Computed properties of YTiRuAg (P4mm)

This crystal was modelled from YScRuAg (P4mm) by replacing Sc by Ti.

r2SCAN: meta-GGA DFT (our DFT code), gave the structure
HSE06: hybrid DFT (our DFT code), relaxed for itself

Computing times, on virtual CPUs of a shared AMD EPYC server
Method | k-points | One run
r2SCAN (our DFT code) | 12×12×5 | 39 s on 1 CPU
r2SCAN+SOC (our DFT code) | 12×12×5 | 72 s on 1 CPU
HSE06 (our DFT code) | 10×10×4 | 47 s on 4 CPUs
One run is the wall time to compute the 4-atom cell from scratch, at fixed geometry with those k-points, plus any analysis of its bands, orbitals and charges, which differs between methods.

The plasma energy is the unscreened one, from the bands' slopes on the Fermi surface, which was sampled on a fine grid of its own, and not on the k-mesh. It is not the plasmon's energy, which is shifted by transitions between bands. Among metals that have been measured, Drude fits to optical data mostly come within 10% of such values for simple and noble metals. They are up to about 40% lower for transition metals and their compounds, and lower still for strongly correlated ones. The mean over directions is a root mean square. The resistivity is only the part that phonons cause in a perfect, ordered crystal, by the Boltzmann equation with harmonic phonons and no thermal expansion. In tests, half of 74 compounds measured 1.1 to 2 times r2SCAN's value, or 1.2 to 2.1 times PBEsol's, in part from their defects. A quarter measured more, carbides often several times as much, and a few about a third less than was computed. The mean over directions is the inverse of the mean conductivity, and is near a polycrystal's value. HSE06 tends to make a metal's bands too wide and its moments too large, so a GGA is often nearer to measurement.

The crystal is tetragonal (P4mm). Its primitive cell in extended XYZ format, in Å:
4
Lattice="3.2084 0 0 0 3.2084 0 0 0 7.2452" pbc="T T T"
Ti 0 0 3.208
Y 0 0 7.178
Ru 1.604 1.604 1.925
Ag 1.604 1.604 4.945

Property | r2SCAN | HSE06
Formation energy (eV/atom) | −0.348 | −0.402
Volume per atom (Å³) | 18.65 | 18.79
Resistivity from phonons at 300 K (mean over directions), in μΩ cm | 42.9 | n/a
Drude plasma energy (mean over directions), in eV | 3.85 | n/a

It has no band gap in r2SCAN. It has none in HSE06 either. VdW-DF2 in the program VASP disagrees on the volume per atom, giving 20.20 Å³.

At 0 K, r2SCAN finds no imaginary vibration in a supercell of 128 atoms.